Computed properties of TaSi2CGe2 (Cm)

TaSi2CGe2 was modelled from SnSi2CGe2 (Cm; itself made from SiGe by substitution) by replacing Sn by Ta.

Method
We optimised the atoms and lattice with plane-wave r2SCAN in VASP, keeping the symmetry. For comparison we relaxed it with the machine-learned potential PET-OMAD-S.

Computing times, on virtual CPUs of a shared server
Method | k-points | One run
r2SCAN (VASP) | 10×10×7 | not given
r2SCAN (GPAW) | 10×10×7 | 8.1 min on 8 CPUs
PET-OMAD-S | n/a | under 1 s on 1 CPU
One run is the wall time to compute the 6-atom cell from scratch, at fixed geometry with those k-points, plus any analysis of its bands, orbitals and charges, which differs between methods.

The cell's proportions changed by 33% as it relaxed. A machine-learned potential finds that this structure, once disturbed, distorts and gains at least 66 meV per atom. The density of states is a broadened average over interpolated bands, and can be 20% or more from the value at the Fermi level itself. In a related crystal, the density of states at E_F still moved on a denser k-mesh. The formation energy's elemental references include diamond-cubic C.

Properties
Property | r2SCAN | PET-OMAD-S
Formation energy (eV/atom) | 0.312 | 0.288
Volume per atom (Å³) | 17.15 | 16.85
Bulk modulus (GPa) | n/a | 114
Density of states at E_F (states/eV per atom) | 0.41 | n/a

It has no band gap in r2SCAN.

Stability
At 0 K, PET-OMAD-S finds it unstable, with imaginary vibration in a supercell of 48 atoms (down to 56i cm⁻¹). In r2SCAN it is unstable against its elements.

Structure
Monoclinic, Cm (No. 8), with a = 12.904 Å, b = 3.036 Å, c = 5.876 Å, β = 116.6°
C 2a (0.5170, 0, 0.260)
Si 2a (0.9957, 0, 0.061), 2a (0.6388, 0, 0.586)
Ge 2a (0.1516, 0, 0.923), 2a (0.8366, 0, 0.633)
Ta 2a (0.3603, 0, 0.287)